Crystal record: Pb4SSeTe2 (C2/m)

Pb4SSeTe2 was modelled from Ge4SSeTe2 (C2/m; itself made from Ge2SeTe by substitution) by replacing Ge by Pb.

Method
Structure relaxed by LDA in the program VASP. Also run on that structure: SCAN (VASP). Relaxed separately: the machine-learned potential SevenNet-0.

Computing times, on virtual CPUs of a shared server
Method | k-points | One run
LDA (VASP) | 10×10×6 | 4.1 min on 8 CPUs
SCAN (VASP) | 10×10×6 | 3.5 min on 12 CPUs
SevenNet-0 | n/a | under 1 s on 1 CPU
One run is the wall time to compute the 8-atom cell from scratch, at fixed geometry with those k-points, plus any analysis of its bands, orbitals and charges, which differs between methods.

Spin-orbit coupling is left out of the properties listed below, though the crystal holds Pb and Te. The formation energy's elemental references include the S8 molecule.

Structure
The crystal is monoclinic (C2/m). Its primitive cell in extended XYZ format, in Å:
8
Lattice="7.2177 -2.1816 -0.0013 7.2177 2.1816 -0.0013 -1.3159 0 7.4393" pbc="T T T"
S -0.658 0 3.72
Pb 8.347 0 2.813
Pb 4.772 0 4.624
Pb 0.53 0 6.429
Pb 12.59 0 1.008
Se 7.218 0 -0.001
Te 9.894 0 5.585
Te 3.226 0 1.851

Properties
Method | Band gap (eV) | Formation energy (eV/atom) | Volume per atom (Å³) | Bulk modulus (GPa)
LDA | 0.31 | −0.456 | 29.28 | n/a
SevenNet-0 | n/a | −0.491 | 31.95 | 41
SCAN | 0.61 | n/a | n/a | n/a

In LDA the gap is nearly direct; the valence edge is mainly Pb s and Te p; the conduction edge is mainly Pb p.

Stability
At 0 K, SevenNet-0 finds no imaginary vibration in a supercell of 64 atoms.